Pb10S4Te5Se (Cmmm)

This crystal was derived from Pb5S2Se3 (I4/mmm; itself made from PbSe by substitution) by replacing 83.3% of the Se by Te in an ordered pattern.

PBEsol: plane-wave DFT (VASP), gave the structure
PET-MAD-S 1.6: machine-learned potential, relaxed for itself

Computing times, on virtual CPUs of a shared server
Method | k-points | One run
PBEsol (VASP) | 4×3×3 | 5.7 min on 4 CPUs
r2SCAN (VASP) | 4×3×3 | 7.2 min on 2 CPUs
PET-MAD-S 1.6 | n/a | under 1 s on 1 CPU
One run is the wall time to compute the 20-atom cell from scratch, at fixed geometry with those k-points, plus any analysis of its bands, orbitals and charges, which differs between methods.

A machine-learned potential finds that this structure, once disturbed, distorts and gains at least 12 meV per atom. Spin-orbit coupling is left out of the properties listed below, though the crystal holds Pb and Te. The formation energy's elemental references include the S8 molecule.

The crystal is orthorhombic, Cmmm (No. 65), with a = 6.172 Å, b = 31.025 Å, c = 6.272 Å. Its sites are S 4j (0, 0.2021, 1/2), 4i (0, 0.2990, 0); Te 4i (0, 0.1025, 0), 4j (0, 0.3973, 1/2), 2d (0, 0, 1/2); Se 2b (0, 1/2, 0); Pb 4j (0, 0.2948, 1/2), 4i (0, 0.2062, 0), 4j (0, 0.1069, 1/2), 4i (0, 0.3989, 0), 2a (0, 0, 0), 2c (0, 1/2, 1/2).

Property | Method and value
Band gap (eV) | PBEsol gives 0.06
Formation energy (eV/atom) | PBEsol gives −0.421, PET-MAD-S 1.6 gives −0.560
Volume per atom (Å³) | PBEsol gives 30.03, PET-MAD-S 1.6 gives 31.38

The PBEsol gap is so narrow that the bands may be crossed or inverted.

At 0 K, PET-MAD-S 1.6 finds it unstable, with imaginary vibration at the zone centre (down to 92i cm⁻¹).